Orthorhombic Ta3VNi2 from first principles

This crystal was derived from Ta2Co (I4/mcm) by replacing 25% of the Ta by V in an ordered pattern, then replacing Co by Ni.

Method
Structure relaxed by r2SCAN in a DFT program. Relaxed separately: the hybrid HSE06, PBEsol and the machine-learned potential PET-OMat-S.

Computing times, on virtual CPUs of a shared AMD EPYC server
Method | k-points | One run
r2SCAN | 9×9×9 | 84 s on 1 CPU
PBEsol | 9×9×9 | 50 s on 1 CPU
r2SCAN+rVV10 | 9×9×9 | 50 s on 1 CPU
HSE06 | 7×7×7 | 63 s on 4 CPUs
HISS | 7×7×7 | 66 s on 4 CPUs
PET-OMat-S | n/a | under 1 s on 1 CPU
One run is the wall time to compute the 6-atom cell from scratch, at fixed geometry with those k-points, plus any analysis of its bands, orbitals and charges, which differs between methods.

The properties listed below are for a state with no moment on Ni. HSE06 tends to make a metal's bands too wide and its moments too large, so a GGA is often nearer to measurement. The density of states is a broadened average over interpolated bands, and can be 20% or more from the value at the Fermi level itself.

Structure
The crystal is orthorhombic (Fmm2). Its primitive cell in extended XYZ format, in Å:
6
Lattice="0 -2.3889 -4.3219 0 -2.3889 4.3219 -4.2982 2.3889 0" pbc="T T T"
Ni -4.284 -1.194 0
Ni -4.284 1.194 0
V -3.523 0 2.161
Ta -0.801 -2.389 -2.161
Ta -2.15 -2.389 0.796
Ta -2.15 0 -0.796

Stability
At 0 K, PBEsol finds no imaginary vibration at the zone centre.

Properties
Property | r2SCAN | HSE06 | PBEsol | PET-OMat-S
Formation energy (eV/atom) | −0.174 | −0.131 | −0.181 | −0.178
Volume per atom (Å³) | 14.79 | 14.74 | 14.57 | 15.02
Bulk modulus (GPa) | n/a | n/a | n/a | 201
Density of states at E_F (states/eV per atom) | 0.95 | 0.76 | 1.06 | n/a
Highest phonon at Γ (cm⁻¹) | n/a | n/a | 362 | 338

It has no band gap in r2SCAN, and the states at the Fermi level are mainly Ta d and V d. It has none in HSE06 or HISS either.